Relaxed structures from a DFT study of W on Li's site in LiNbO3 (R3c)

They can include metastable forms and reference structures, such as a clean host or a free molecule. Learned potentials proposed many of the starting structures, and made any amorphous part.

A periodic cell (Li37Nb38O114W, atomic moments summing to 0.9 μB), relaxed in r2SCAN:
190
Lattice="7.7065 10.3818 4.6279 12.8441 -1.4831 -4.6279 -5.1376 11.8649 -4.6279" pbc="T T T"
W 7.71 10.518 -8.922
O 8.479 8.976 -7.719
O 6.108 10.328 -7.562
O 8.471 11.849 -7.511
Li 5.104 8.825 -6.893
Li 10.311 8.882 -6.928
Li 7.687 13.454 -6.851
Nb 2.648 10.42 -6.285
Nb 10.309 14.747 -6.267
Nb 10.314 5.948 -6.241
Nb 7.674 10.391 -6.128
O 12.164 3.042 -5.382
O 9.307 4.584 -5.376
O 6.834 5.743 -5.372
O 11.981 5.774 -5.374
O 4.474 7.454 -5.363
O 9.604 7.48 -5.372
O 1.566 9.046 -5.382
O 11.85 9.017 -5.382
O -0.902 10.233 -5.365
O 1.91 11.934 -5.367
O 12.164 11.927 -5.369
O 4.155 13.471 -5.36
O 6.817 14.64 -5.361
O 11.983 14.635 -5.372
O 9.638 16.371 -5.392
O 11.912 17.919 -5.355
O 6.747 8.953 -5.271
O 4.265 10.167 -5.324
O 9.4 10.204 -5.33
O 9.263 13.473 -5.321
O 6.955 11.899 -5.249
Li 7.752 16.296 -4.653
Li 10.286 2.973 -4.63
Li 7.736 7.385 -4.596
Li 12.854 7.429 -4.623
Li 2.578 7.456 -4.647
Li 0.001 11.883 -4.634
Li 5.103 11.857 -4.586
Li 10.279 11.868 -4.623
Li 12.846 16.286 -4.636
Nb 10.434 -0.022 -3.999
Nb 0.049 8.905 -3.957
Nb -2.696 13.271 -4.013
Nb 15.424 17.737 -3.969
Nb 10.274 17.754 -3.952
Nb 7.721 4.443 -3.926
Nb 12.862 4.461 -3.92
Nb 5.166 8.882 -3.897
Nb 10.282 8.905 -3.919
Nb 2.557 13.341 -3.938
Nb 7.702 13.346 -3.893
Nb 12.859 13.341 -3.923
O 3.579 3.094 -3.059
O 8.725 3.074 -3.063
O 6.054 4.267 -3.051
O 11.179 4.276 -3.058
O 8.407 5.989 -3.056
O 13.547 6.006 -3.058
O 1.02 7.544 -3.055
O 11.291 7.539 -3.055
O -1.653 8.705 -3.077
O 16.113 10.447 -3.057
O 0.679 10.459 -3.06
O -1.642 11.994 -3.063
O 13.852 11.984 -3.054
O 0.881 13.176 -3.063
O 11.178 13.171 -3.055
O -1.971 14.916 -3.053
O 13.557 14.887 -3.059
O 6.138 16.426 -3.054
O 11.3 16.416 -3.06
O 16.408 16.438 -3.058
O 3.482 17.614 -3.063
O 8.602 17.598 -3.068
O 13.768 17.618 -3.052
O 8.656 -0.262 -3.036
O 5.831 1.537 -3.043
O 11.003 1.525 -3.047
O 13.818 3.112 -3.03
O 3.283 5.983 -3.044
O 6.132 7.5 -3.013
O 3.469 8.702 -3.038
O 8.614 8.713 -3.039
O 13.748 8.733 -3.049
O 5.82 10.427 -3.015
O 10.981 10.44 -3.044
O 3.564 11.994 -3.049
O 8.704 11.987 -3.032
O 6.019 13.192 -3.013
O 16.32 13.176 -3.038
O 3.251 14.896 -3.047
O 8.397 14.893 -3.035
O 0.999 16.44 -3.039
O 10.954 19.285 -3.041
Li 7.753 1.438 -2.355
Li -0.057 14.825 -2.358
Li 5.166 5.91 -2.286
Li 10.291 5.938 -2.33
Li 15.414 5.907 -2.303
Li 0.014 5.99 -2.326
Li 2.571 10.382 -2.324
Li 7.717 10.377 -2.299
Li 12.862 10.391 -2.305
Li 5.138 14.836 -2.303
Li 10.285 14.828 -2.335
Li 15.429 14.819 -2.289
Li 7.77 19.269 -2.316
Nb 0.084 3.089 -1.716
Nb 17.962 7.414 -1.657
Nb 5.185 20.69 -1.693
Nb 5.14 2.947 -1.594
Nb 10.284 2.944 -1.63
Nb 2.588 7.418 -1.605
Nb 7.716 7.408 -1.604
Nb 12.865 7.416 -1.611
Nb -0.024 11.871 -1.635
Nb 5.141 11.878 -1.603
Nb 10.302 11.867 -1.612
Nb 15.45 11.86 -1.596
Nb 2.577 16.293 -1.633
Nb 7.725 16.317 -1.613
Nb 12.869 16.313 -1.625
O 1.726 2.821 -0.804
O 17.343 8.982 -0.778
O 9.3 10.501 -0.754
O 1.895 17.896 -0.761
O 7.032 17.867 -0.758
O 4.142 19.387 -0.781
O 4.142 1.61 -0.723
O 6.827 2.795 -0.73
O 4.482 4.515 -0.733
O 9.607 4.5 -0.745
O 1.593 6.043 -0.743
O 6.738 6.046 -0.717
O 11.877 6.045 -0.742
O 4.263 7.247 -0.719
O 9.406 7.226 -0.746
O 14.548 7.242 -0.746
O 1.898 8.952 -0.726
O 7.037 8.959 -0.748
O 12.172 8.956 -0.737
O 4.142 10.51 -0.733
O 14.437 10.5 -0.734
O 1.656 11.683 -0.737
O 6.82 11.692 -0.743
O 11.973 11.695 -0.736
O 17.107 11.687 -0.717
O 4.447 13.414 -0.723
O 9.611 13.413 -0.745
O 14.748 13.405 -0.737
O 11.875 14.936 -0.742
O 1.604 14.956 -0.727
O 6.72 14.962 -0.736
O 4.248 16.151 -0.738
O 9.408 16.151 -0.746
O 1.723 20.76 -0.693
Li 2.604 4.431 0.038
Li 7.715 4.445 -0.004
Li 5.161 8.918 -0.014
Li 10.283 8.896 -0.039
Li 15.47 8.911 0.031
Li 2.568 13.345 0.015
Li 7.723 13.348 -0.05
Li 12.881 13.336 0.012
Li 5.174 17.804 -0.001
Nb 5.145 5.939 0.706
Nb 10.285 5.892 0.668
Nb 2.564 10.405 0.688
Nb 7.733 10.388 0.692
Nb 12.87 10.374 0.699
Nb 5.14 14.843 0.697
Nb 10.345 14.848 0.663
O 8.71 8.996 1.527
O 8.425 11.943 1.531
O 8.61 14.697 1.53
O 3.483 5.765 1.579
O 5.859 7.485 1.593
O 10.985 7.461 1.56
O 3.576 9.035 1.591
O 13.846 9.018 1.573
O 6.056 10.214 1.557
O 11.176 10.204 1.571
O 6.147 13.48 1.567
O 5.832 16.382 1.568
Li 7.752 7.403 2.252
Li 5.158 11.869 2.269
Li 10.294 11.87 2.261
O 9.458 10.392 3.789
O 6.829 11.978 3.793

A periodic cell (Li37Nb38O114W, charge +2, atomic moments summing to 0.9 μB), relaxed in r2SCAN:
190
Lattice="7.7065 10.3818 4.6279 12.8441 -1.4831 -4.6279 -5.1376 11.8649 -4.6279" pbc="T T T"
W 7.889 10.473 -9.07
O 8.378 9.031 -7.787
O 6.195 10.498 -7.787
O 8.478 11.74 -7.559
Li 5.116 8.891 -6.974
Li 10.255 8.864 -6.933
Li 7.674 13.395 -6.91
Nb 2.553 10.312 -6.251
Nb 10.282 14.725 -6.289
Nb 10.279 5.924 -6.236
Nb 7.655 10.414 -6.107
O 12.136 3.011 -5.384
O 9.268 4.565 -5.384
O 6.805 5.722 -5.389
O 11.946 5.753 -5.374
O 4.433 7.441 -5.375
O 9.571 7.48 -5.395
O 1.572 8.975 -5.364
O 6.678 8.968 -5.389
O 11.815 9 -5.382
O -0.872 10.183 -5.393
O 4.244 10.171 -5.394
O 1.889 11.887 -5.369
O 12.151 11.898 -5.376
O 4.128 13.455 -5.375
O 6.795 14.627 -5.371
O 11.963 14.599 -5.381
O 9.644 16.356 -5.389
O 9.347 10.216 -5.334
O 6.914 11.905 -5.272
O 9.241 13.451 -5.342
O 11.92 17.92 -5.347
Li 10.262 2.989 -4.654
Li 7.751 16.285 -4.669
Li 12.796 16.251 -4.664
Li 2.554 7.389 -4.617
Li 7.693 7.386 -4.64
Li 12.837 7.409 -4.631
Li -0.01 11.839 -4.65
Li 5.065 11.845 -4.588
Li 10.266 11.857 -4.624
Nb 10.164 0.054 -3.983
Nb -2.63 13.244 -4.04
Nb 2.529 13.298 -3.957
Nb 10.262 17.737 -3.967
Nb 15.362 17.651 -4.027
Nb 7.695 4.434 -3.931
Nb 12.835 4.437 -3.925
Nb -0.016 8.876 -3.924
Nb 5.114 8.873 -3.923
Nb 10.269 8.869 -3.925
Nb 7.687 13.349 -3.894
Nb 12.83 13.34 -3.946
O 5.813 1.523 -3.062
O 10.952 1.526 -3.057
O 3.552 3.064 -3.06
O 8.693 3.061 -3.072
O 6.022 4.251 -3.067
O 11.148 4.254 -3.068
O 3.254 5.969 -3.059
O 8.382 5.975 -3.07
O 13.522 5.977 -3.068
O 6.117 7.514 -3.068
O 11.258 7.512 -3.056
O -1.7 8.697 -3.073
O 3.439 8.696 -3.061
O 8.583 8.703 -3.068
O 13.725 8.696 -3.067
O 0.668 10.422 -3.069
O 5.794 10.416 -3.058
O 10.95 10.422 -3.064
O 16.086 10.422 -3.082
O -1.64 11.931 -3.078
O 3.545 11.974 -3.066
O 13.845 11.961 -3.056
O 0.862 13.144 -3.074
O 11.168 13.153 -3.06
O -1.975 14.893 -3.061
O 3.232 14.871 -3.06
O 13.534 14.868 -3.075
O 0.986 16.424 -3.063
O 6.118 16.402 -3.057
O 11.287 16.406 -3.07
O 16.381 16.44 -3.057
O 3.47 17.602 -3.071
O 8.604 17.58 -3.064
O 13.743 17.624 -3.061
O 10.933 19.325 -3.08
O 8.592 -0.174 -3.035
O 13.797 3.085 -3.032
O 0.98 7.52 -3.049
O 8.682 11.98 -3.043
O 6.007 13.176 -3.024
O 16.305 13.16 -3.05
O 8.389 14.885 -3.043
Li 10.266 5.917 -2.354
Li -0.075 14.804 -2.381
Li 7.669 1.488 -2.292
Li 5.144 5.911 -2.313
Li 15.396 5.886 -2.316
Li -0.012 5.966 -2.327
Li 12.824 10.349 -2.335
Li 2.552 10.362 -2.324
Li 7.691 10.363 -2.317
Li 5.128 14.795 -2.307
Li 10.269 14.814 -2.34
Li 15.406 14.8 -2.287
Li 7.768 19.216 -2.347
Nb 5.233 20.57 -1.768
Nb 0.041 3.064 -1.731
Nb 17.966 7.403 -1.666
Nb 15.372 11.842 -1.658
Nb 2.578 16.228 -1.673
Nb 5.119 2.944 -1.613
Nb 10.272 2.917 -1.643
Nb 2.559 7.385 -1.612
Nb 7.698 7.398 -1.627
Nb 12.847 7.388 -1.622
Nb -0.043 11.843 -1.637
Nb 5.129 11.848 -1.614
Nb 10.28 11.843 -1.624
Nb 7.702 16.294 -1.609
Nb 12.836 16.306 -1.628
O 1.664 2.748 -0.796
O 6.81 2.761 -0.756
O 9.567 4.482 -0.758
O 6.704 6.038 -0.754
O 11.858 6.013 -0.762
O 9.38 7.208 -0.766
O 14.531 7.204 -0.764
O 7.012 8.946 -0.769
O 12.169 8.934 -0.752
O 17.33 8.96 -0.759
O 4.122 10.484 -0.753
O 9.285 10.482 -0.766
O 1.637 11.652 -0.752
O 6.807 11.666 -0.764
O 11.961 11.662 -0.753
O 17.132 11.651 -0.778
O 7.015 17.846 -0.757
O 1.872 17.874 -0.782
O 4.168 19.377 -0.76
O 1.778 20.721 -0.774
O 4.155 1.587 -0.735
O 4.452 4.494 -0.742
O 1.563 6.021 -0.745
O 4.238 7.227 -0.74
O 1.877 8.924 -0.736
O 19.719 10.444 -0.654
O 14.444 10.472 -0.742
O 4.44 13.391 -0.737
O 9.597 13.387 -0.745
O 14.738 13.369 -0.747
O 1.59 14.931 -0.737
O 6.711 14.935 -0.728
O 11.855 14.925 -0.743
O 4.228 16.124 -0.744
O 9.38 16.121 -0.743
Li 10.265 8.873 -0.096
Li 7.708 13.306 -0.074
Li 2.571 4.395 0.026
Li 7.661 4.425 -0.045
Li 15.399 8.825 -0.017
Li 5.139 8.895 -0.038
Li 2.561 13.307 -0.022
Li 12.858 13.313 0.001
Li 5.163 17.761 0.001
Nb 10.249 5.819 0.623
Nb 5.122 5.924 0.693
Nb 7.716 10.348 0.676
Nb 2.547 10.365 0.674
Nb 12.853 10.363 0.685
Nb 5.124 14.812 0.694
Nb 10.324 14.818 0.659
O 11.001 7.421 1.507
O 8.71 8.966 1.509
O 6.036 10.203 1.549
O 8.379 11.911 1.535
O 3.462 5.743 1.572
O 5.834 7.468 1.573
O 3.569 9.018 1.591
O 13.842 8.997 1.567
O 11.176 10.18 1.559
O 6.109 13.434 1.59
O 8.601 14.672 1.559
O 5.8 16.365 1.564
Li 7.717 7.392 2.212
Li 5.099 11.83 2.222
Li 10.273 11.824 2.224
O 9.51 10.349 3.718

A periodic cell (Li37Nb38O114W, charge +4, atomic moments summing to 0.9 μB), relaxed in r2SCAN:
190
Lattice="7.7065 10.3818 4.6279 12.8441 -1.4831 -4.6279 -5.1376 11.8649 -4.6279" pbc="T T T"
W 7.713 10.433 -9.19
O 8.31 9.038 -7.849
O 6.169 10.521 -7.818
O 8.598 11.63 -7.817
Li 5.116 8.917 -6.979
Li 10.267 8.885 -6.971
Li 7.72 13.358 -6.971
Nb 10.296 5.937 -6.235
Nb 2.547 10.35 -6.23
Nb 7.693 10.383 -6.17
Nb 10.257 14.85 -6.236
O 12.157 2.99 -5.368
O 9.272 4.576 -5.371
O 6.807 5.747 -5.383
O 11.954 5.745 -5.363
O 4.451 7.477 -5.385
O 9.581 7.488 -5.404
O 1.566 9.007 -5.358
O 6.714 9 -5.399
O 11.842 9.017 -5.384
O -0.898 10.213 -5.369
O 4.252 10.201 -5.405
O 9.384 10.216 -5.405
O 1.888 11.921 -5.361
O 6.994 11.928 -5.396
O 12.171 11.92 -5.377
O 4.136 13.475 -5.379
O 9.27 13.454 -5.407
O 6.816 14.648 -5.388
O 11.946 14.637 -5.371
O 9.592 16.375 -5.358
O 11.874 17.922 -5.367
Li 10.284 2.996 -4.67
Li 0.033 11.833 -4.662
Li 12.791 16.287 -4.67
Li 2.557 7.418 -4.628
Li 7.706 7.406 -4.628
Li 12.843 7.41 -4.63
Li 5.12 11.867 -4.626
Li 10.279 11.87 -4.635
Li 7.709 16.316 -4.63
Nb 10.101 0.099 -3.981
Nb -2.385 13.412 -4.006
Nb 15.375 17.617 -4.026
Nb 7.736 4.449 -3.947
Nb 12.851 4.44 -3.924
Nb -0.014 8.894 -3.92
Nb 5.115 8.898 -3.929
Nb 10.28 8.883 -3.932
Nb 2.554 13.315 -3.945
Nb 7.711 13.361 -3.931
Nb 12.825 13.366 -3.944
Nb 10.271 17.808 -3.925
O 5.805 1.538 -3.069
O 10.967 1.521 -3.072
O 3.545 3.089 -3.071
O 8.697 3.073 -3.073
O 13.866 3.068 -3.075
O 6.018 4.265 -3.067
O 11.166 4.252 -3.072
O 3.258 5.995 -3.07
O 8.387 5.98 -3.065
O 13.523 5.975 -3.055
O 0.987 7.546 -3.054
O 6.129 7.543 -3.076
O 11.27 7.527 -3.064
O -1.705 8.706 -3.067
O 3.448 8.719 -3.061
O 8.595 8.715 -3.078
O 13.731 8.714 -3.064
O 0.673 10.443 -3.066
O 5.813 10.441 -3.079
O 10.947 10.438 -3.078
O 16.094 10.431 -3.072
O -1.592 11.971 -3.077
O 3.552 11.988 -3.061
O 8.701 11.988 -3.078
O 13.845 11.981 -3.059
O 0.88 13.173 -3.07
O 6.032 13.163 -3.074
O 11.172 13.174 -3.061
O 16.316 13.158 -3.061
O 3.252 14.896 -3.061
O 8.389 14.896 -3.064
O 13.535 14.897 -3.079
O 0.994 16.444 -3.066
O 6.131 16.43 -3.062
O 11.276 16.442 -3.071
O 3.465 17.625 -3.069
O 8.606 17.619 -3.054
O 13.732 17.642 -3.072
O 10.951 19.374 -3.074
O 8.548 -0.128 -3.029
O -1.835 14.883 -3.045
O 16.375 16.42 -3.04
Li 10.267 14.836 -2.363
Li 7.66 1.512 -2.281
Li 10.279 5.929 -2.348
Li 15.375 5.914 -2.332
Li -0.006 6.013 -2.333
Li 5.151 5.964 -2.321
Li 2.566 10.375 -2.336
Li 7.705 10.381 -2.337
Li 12.812 10.371 -2.327
Li 0.036 14.847 -2.285
Li 5.161 14.802 -2.323
Li 15.409 14.79 -2.294
Li 7.747 19.246 -2.336
Nb 0.125 3.141 -1.793
Nb 5.17 3.026 -1.675
Nb 17.861 7.419 -1.722
Nb 15.348 11.855 -1.668
Nb 2.607 16.246 -1.675
Nb 5.211 20.612 -1.741
Nb 10.289 2.939 -1.638
Nb 2.564 7.413 -1.614
Nb 7.702 7.422 -1.628
Nb 12.841 7.41 -1.616
Nb -0.018 11.858 -1.628
Nb 5.144 11.858 -1.625
Nb 10.269 11.857 -1.628
Nb 7.706 16.315 -1.612
Nb 12.867 16.352 -1.65
O 4.123 1.573 -0.794
O 1.67 2.763 -0.753
O 6.796 2.782 -0.754
O 9.583 4.494 -0.752
O 1.556 6.045 -0.762
O 11.852 6.042 -0.753
O 6.694 6.059 -0.759
O 9.378 7.226 -0.757
O 14.528 7.217 -0.759
O 7.02 8.961 -0.76
O 4.139 10.503 -0.752
O 9.28 10.497 -0.762
O 6.82 11.684 -0.767
O 11.951 11.665 -0.756
O 17.127 11.664 -0.785
O 9.597 13.409 -0.753
O 14.744 13.392 -0.755
O 11.872 14.945 -0.759
O 1.581 14.966 -0.753
O 9.39 16.143 -0.757
O 1.867 17.89 -0.788
O 7.026 17.867 -0.754
O 4.439 4.496 -0.741
O 4.236 7.236 -0.738
O 12.161 8.946 -0.737
O 1.878 8.952 -0.745
O 17.315 8.962 -0.748
O 19.692 10.368 -0.726
O 14.433 10.492 -0.738
O 1.672 11.689 -0.748
O 4.472 13.412 -0.75
O 6.72 14.954 -0.731
O 4.239 16.147 -0.735
O 4.145 19.401 -0.739
Li 5.144 8.908 -0.072
Li 10.256 8.894 -0.083
Li 7.716 13.326 -0.115
Li 2.56 4.497 -0.002
Li 7.675 4.452 -0.039
Li 15.365 8.855 -0.015
Li 12.868 13.31 -0.043
Li 2.585 13.359 -0.032
Li 5.183 17.775 -0.001
Nb 10.25 5.853 0.632
Nb 2.526 10.417 0.649
Nb 10.389 14.855 0.604
Nb 5.137 5.936 0.696
Nb 7.706 10.377 0.675
Nb 12.832 10.376 0.697
Nb 5.142 14.818 0.7
O 10.973 7.449 1.549
O 3.459 5.746 1.574
O 5.827 7.481 1.582
O 3.544 9.019 1.572
O 8.696 9.014 1.551
O 13.834 9.018 1.578
O 6.029 10.215 1.553
O 11.156 10.203 1.593
O 8.392 11.93 1.551
O 6.135 13.451 1.605
O 8.616 14.712 1.552
O 5.809 16.375 1.574
Li 7.704 7.409 2.205
Li 5.109 11.865 2.208
Li 10.286 11.862 2.209
O 6.858 8.866 3.866
O 9.448 10.369 3.862

A periodic cell (Li15Nb16O48W, charge +3), relaxed in r2SCAN:
80
Lattice="-5.1376 -8.8986 0 -10.2753 0 0 -5.1376 -2.9662 -9.2559" pbc="T T T"
W -5.139 -2.96 -8.913
Nb -17.761 -10.297 -8.598
Nb -13.019 -10.229 -8.596
Nb -15.45 -6.152 -8.594
Nb -10.27 -5.929 -8.525
O -9.337 -10.507 -7.772
O -14.693 -4.457 -7.768
O -6.79 -2.842 -7.776
O -14.583 -10.512 -7.652
O -12.151 -8.851 -7.66
O -17.226 -8.808 -7.652
O -14.429 -7.369 -7.651
O -9.252 -7.285 -7.668
O -11.96 -6.146 -7.676
O -6.81 -6.096 -7.671
O -9.612 -4.367 -7.669
O -11.861 -2.844 -7.663
Li -10.263 -8.851 -6.957
Li -12.802 -4.483 -6.958
Li -7.753 -4.468 -6.949
Li -15.412 -8.897 -6.776
Nb -12.833 -7.406 -6.203
Nb -7.715 -7.411 -6.204
Nb -10.276 -2.973 -6.202
Nb -5.136 -2.96 -6.235
O -10.972 -10.307 -5.354
O -8.704 -8.781 -5.364
O -13.529 -5.868 -5.362
O -6.139 -4.354 -5.363
O -8.598 -3.145 -5.354
O -16.092 -10.33 -5.34
O -13.839 -8.77 -5.346
O -16.312 -7.597 -5.337
O -11.155 -7.587 -5.334
O -8.393 -5.863 -5.342
O -11.272 -4.345 -5.34
O -13.719 -3.136 -5.341
Li -12.884 -10.383 -4.656
Li -7.69 -10.334 -4.656
Li -15.381 -5.963 -4.664
Li -10.265 -5.929 -4.704
Nb -10.328 -8.914 -3.955
Nb -7.653 -4.479 -3.953
Nb -12.83 -4.384 -3.957
Nb -15.408 -8.894 -3.901
O -9.599 -7.367 -3.051
O -9.375 -4.642 -3.063
O -11.958 -9.069 -3
O -6.814 -9.086 -3.035
O -14.731 -7.354 -3.028
O -11.859 -5.799 -3.044
O -6.727 -5.819 -2.986
O -4.237 -4.635 -3.021
O -12.138 -2.913 -2.99
O -7.022 -2.911 -3.024
O -9.275 -1.362 -3.035
O -4.142 -1.352 -3.019
Li -12.858 -7.389 -2.385
Li -7.716 -7.445 -2.384
Li -10.24 -2.957 -2.388
Li -5.133 -2.961 -2.3
Nb -10.277 -5.923 -1.778
Nb -5.064 -5.867 -1.655
Nb -7.697 -1.568 -1.65
Nb -2.654 -1.446 -1.652
O -11.27 -7.314 -0.782
O -8.59 -6.104 -0.772
O -10.973 -4.386 -0.77
O -8.725 -2.866 -0.751
O -8.392 -8.811 -0.742
O -13.713 -6.121 -0.735
O -5.802 -4.404 -0.713
O -3.562 -2.822 -0.719
O -6.059 -1.67 -0.711
O -13.688 -8.91 -0.629
O -5.987 -7.401 -0.628
O -11.141 -1.483 -0.635
Li -7.642 -4.404 -0.009
Li -2.635 -4.412 -0.006
Li -5.134 -0.074 -0.013

A periodic cell (Li15Nb16O48W, charge +1), relaxed in r2SCAN:
80
Lattice="-5.1376 -8.8986 0 -10.2753 0 0 -5.1376 -2.9662 -9.2559" pbc="T T T"
Li -12.817 -7.401 -9.252
Li -7.738 -7.386 -9.245
Li -10.225 -2.965 -9.231
W -5.321 -2.909 -8.852
Nb -12.769 -10.368 -8.616
Nb -17.824 -10.332 -8.594
Nb -15.436 -6.031 -8.551
Nb -10.271 -5.943 -8.537
O -9.397 -10.497 -7.769
O -14.551 -10.627 -7.672
O -14.426 -7.333 -7.659
O -9.264 -7.298 -7.658
O -11.967 -6.158 -7.689
O -6.821 -6.116 -7.66
O -14.694 -4.429 -7.661
O -12.117 -8.884 -7.65
O -17.257 -8.837 -7.64
O -9.617 -4.425 -7.639
O -6.89 -3.05 -7.563
O -11.889 -2.849 -7.643
Li -15.358 -8.942 -6.895
Li -10.258 -8.862 -6.913
Li -12.792 -4.465 -6.937
Li -7.796 -4.557 -6.849
Nb -10.211 -2.891 -6.268
Nb -12.835 -7.419 -6.231
Nb -7.71 -7.418 -6.197
Nb -5.154 -2.98 -6.193
O -13.834 -8.785 -5.365
O -13.507 -5.883 -5.366
O -11.262 -4.327 -5.364
O -16.094 -10.306 -5.347
O -10.982 -10.313 -5.337
O -8.706 -8.79 -5.35
O -16.304 -7.582 -5.339
O -11.154 -7.591 -5.334
O -8.389 -5.881 -5.327
O -6.11 -4.375 -5.257
O -8.608 -3.162 -5.296
O -13.722 -3.129 -5.318
Li -10.265 -5.905 -4.654
Li -17.963 -10.353 -4.65
Li -15.355 -5.952 -4.635
Li -7.734 -1.483 -4.615
Nb -12.737 -4.393 -3.994
Nb -15.405 -8.884 -3.913
Nb -10.318 -8.887 -3.93
Nb -7.654 -4.453 -3.902
O -14.706 -7.342 -3.061
O -4.217 -4.628 -3.062
O -11.968 -9.069 -2.995
O -6.81 -9.075 -3.05
O -9.603 -7.372 -3.023
O -11.858 -5.797 -3.041
O -6.74 -5.827 -2.969
O -9.382 -4.656 -3.023
O -12.115 -2.896 -2.999
O -7.041 -2.906 -2.981
O -9.276 -1.352 -3.036
O -4.151 -1.359 -3.026
Li -12.834 -7.36 -2.375
Li -10.226 -2.963 -2.357
Li -7.699 -7.44 -2.345
Li -5.145 -2.95 -2.313
Nb -10.246 -5.9 -1.657
Nb -5.033 -5.812 -1.695
Nb -2.641 -1.475 -1.663
Nb -7.726 -1.482 -1.586
O -8.392 -8.818 -0.781
O -11.311 -7.327 -0.771
O -6.036 -7.333 -0.771
O -13.716 -6.101 -0.723
O -8.652 -6.098 -0.679
O -10.989 -4.37 -0.732
O -5.818 -4.376 -0.738
O -8.744 -2.848 -0.741
O -3.573 -2.846 -0.724
O -6.07 -1.629 -0.687
O -11.15 -1.491 -0.668
O -13.731 -8.897 -0.625

A periodic cell (Li15Nb16O48W, charge +1), relaxed in r2SCAN:
80
Lattice="-5.1376 -8.8986 0 -10.2753 0 0 -5.1376 -2.9662 -9.2559" pbc="T T T"
Li -17.911 -7.376 -9.211
Li -10.355 -3.004 -9.236
W -10.131 -11.584 -9.074
Nb -18.11 -10.412 -8.75
Nb -15.406 -5.958 -8.584
Nb -12.978 -10.302 -8.547
Nb -10.272 -5.938 -8.538
O -14.695 -4.208 -7.797
O -12.191 -8.835 -7.653
O -11.961 -6.123 -7.677
O -6.775 -6.059 -7.671
O -9.63 -4.36 -7.701
O -11.914 -2.8 -7.718
O -6.659 -2.787 -7.704
O -14.582 -10.517 -7.646
O -9.559 -10.438 -7.569
O -17.368 -8.8 -7.636
O -9.296 -7.262 -7.617
O -14.438 -7.233 -7.632
Li -12.828 -4.406 -6.97
Li -15.488 -8.898 -6.915
Li -7.753 -4.453 -6.935
Li -10.326 -8.795 -6.85
Nb -7.659 -7.524 -6.29
Nb -10.344 -2.964 -6.263
Nb -12.845 -7.383 -6.201
Nb -5.185 -2.931 -6.083
O -16.124 -10.313 -5.357
O -13.834 -8.766 -5.362
O -8.377 -5.884 -5.361
O -6.117 -4.382 -5.364
O -11.325 -4.335 -5.385
O -8.653 -3.177 -5.41
O -8.727 -8.775 -5.313
O -16.287 -7.592 -5.336
O -11.171 -7.592 -5.321
O -13.545 -5.857 -5.336
O -13.756 -3.106 -5.298
O -11.025 -10.326 -5.237
Li -10.272 -5.907 -4.681
Li -7.788 -1.534 -4.668
Li -7.695 -10.353 -4.615
Li -5.127 -5.954 -4.564
Nb -7.733 -4.607 -3.971
Nb -15.412 -8.924 -3.939
Nb -10.24 -8.865 -3.878
Nb -12.817 -4.425 -3.901
O -11.793 -5.805 -3.073
O -7.005 -2.953 -3.113
O -9.271 -1.407 -3.118
O -11.921 -9.064 -3.016
O -6.808 -9.071 -3.043
O -14.705 -7.392 -3.004
O -9.559 -7.335 -2.987
O -6.682 -5.818 -2.993
O -4.21 -4.663 -3.017
O -9.377 -4.63 -3.036
O -12.134 -2.905 -2.992
O -4.118 -1.348 -2.985
Li -12.79 -7.431 -2.431
Li -10.218 -2.985 -2.376
Li -7.673 -7.408 -2.331
Li -5.109 -3.039 -2.314
Nb -7.618 -1.643 -1.756
Nb -4.966 -6.001 -1.556
Nb -10.303 -5.927 -1.613
Nb -2.576 -1.45 -1.588
O -13.583 -8.946 -0.891
O -13.436 -5.945 -0.851
O -8.688 -2.854 -0.752
O -5.996 -1.744 -0.776
O -8.421 -8.837 -0.697
O -6.21 -7.381 -0.742
O -11.209 -7.295 -0.737
O -8.603 -6.071 -0.691
O -5.724 -4.496 -0.664
O -10.925 -4.291 -0.731
O -3.482 -2.824 -0.679
O -11.066 -1.409 -0.697
Li -7.638 -4.436 -0.018
